Relaxed structures: SrGa4O7

In SrGa4O7, one Ga atom in 8 (site 1 of 2) was replaced by Zn or Sn. All runs used one cell of 24 atoms, in which the atoms and the lattice relaxed.

Zn substituting for Ga (site 1 of 2) in SrGa4O7 (C2/c), 1 in 8, spin-polarized, relaxed in r2SCAN (VASP):
24
Lattice="-1.4851 0.0202 5.4748 6.8223 -4.7152 0.0882 6.7375 4.591 0.0985" pbc="T T T"
O 1.521 -0.499 0.325
O 9.201 0.632 0.701
O 8.282 -2.37 0.854
Ga 4.735 -0.645 1.325
Ga 10.961 0.723 1.282
O 6.358 0.244 1.414
Sr 6.353 2.864 1.468
Zn 8.053 -0.677 1.633
Ga 1.841 0.796 1.615
O 4.679 -2.299 2.014
O 3.604 0.543 2.238
O 11.3 -0.524 2.612
O 0.748 0.404 3.039
O 8.424 -0.733 3.551
O 7.434 2.171 3.611
Ga 10.21 -0.897 4.043
Ga 4.021 0.582 4.071
Sr 5.749 -2.925 4.172
O 5.653 -0.268 4.16
Ga 1.093 -0.856 4.355
Ga 7.324 0.526 4.37
O 3.864 2.236 4.752
O 2.866 -0.613 4.961
O 10.621 0.338 5.371

Zn substituting for Ga (site 1 of 2) in SrGa4O7 (C2/c), 1 in 8, spin-polarized, relaxed in PBEsol (VASP):
24
Lattice="-1.4882 0.0154 5.4659 6.8017 -4.6897 0.0826 6.7242 4.5764 0.087" pbc="T T T"
O 1.499 -0.501 0.328
O 9.178 0.637 0.679
O 8.251 -2.357 0.845
Ga 4.745 -0.633 1.33
Ga 10.939 0.73 1.259
O 6.344 0.276 1.383
Sr 6.336 2.848 1.455
Zn 8.012 -0.658 1.608
Ga 1.832 0.788 1.623
O 4.672 -2.288 2.017
O 3.593 0.545 2.239
O 11.283 -0.517 2.588
O 0.731 0.409 3.043
O 8.398 -0.733 3.522
O 7.403 2.17 3.587
Ga 10.185 -0.888 4.013
O 5.637 -0.294 4.138
Ga 4.013 0.574 4.073
Sr 5.721 -2.916 4.161
Ga 7.294 0.525 4.339
Ga 1.08 -0.853 4.356
O 3.858 2.232 4.743
O 2.852 -0.62 4.957
O 10.597 0.35 5.339

Sn substituting for Ga (site 1 of 2) in SrGa4O7 (C2/c), 1 in 8, relaxed in r2SCAN (VASP):
24
Lattice="-1.6726 0.074 5.4822 6.986 -4.869 -0.1416 6.8076 4.6072 -0.0683" pbc="T T T"
O 1.485 -0.515 0.214
O 9.414 0.493 0.205
O 8.678 -2.586 0.51
Ga 11.141 0.656 0.884
Sn 8.002 -0.759 1
Sr 6.309 2.988 1.307
Ga 4.805 -0.656 1.352
Ga 1.836 0.71 1.573
O 6.356 0.336 1.709
O 4.829 -2.401 1.814
O 11.409 -0.559 2.283
O 3.545 0.37 2.264
O 0.664 0.411 2.959
O 8.492 -0.718 3.066
O 7.51 2.254 3.347
Ga 10.255 -0.992 3.662
Ga 7.226 0.518 3.774
Sr 5.766 -3.233 3.93
Ga 3.962 0.567 4.072
Ga 0.999 -0.821 4.339
O 5.604 -0.318 4.371
O 3.782 2.29 4.582
O 2.734 -0.5 5.005
O 10.65 0.21 5.044

Sn substituting for Ga (site 1 of 2) in SrGa4O7 (C2/c), 1 in 8, relaxed in PBEsol (VASP):
24
Lattice="-1.6713 0.06 5.4756 6.9626 -4.8305 -0.1351 6.8204 4.622 -0.0746" pbc="T T T"
O 1.48 -0.517 0.221
O 9.426 0.563 0.196
O 8.58 -2.559 0.515
Ga 11.153 0.701 0.881
Sn 8.018 -0.698 0.996
Ga 4.795 -0.641 1.347
Sr 6.326 3.009 1.293
Ga 1.819 0.712 1.583
O 6.348 0.35 1.704
O 4.842 -2.381 1.824
O 11.411 -0.524 2.277
O 3.541 0.396 2.258
O 0.648 0.405 2.963
O 8.486 -0.701 3.067
O 7.507 2.274 3.316
Ga 10.254 -0.957 3.656
Ga 7.222 0.545 3.763
Sr 5.738 -3.222 3.932
Ga 3.959 0.576 4.068
Ga 0.992 -0.831 4.337
O 5.607 -0.304 4.373
O 3.789 2.294 4.59
O 2.736 -0.511 4.99
O 10.664 0.24 5.037
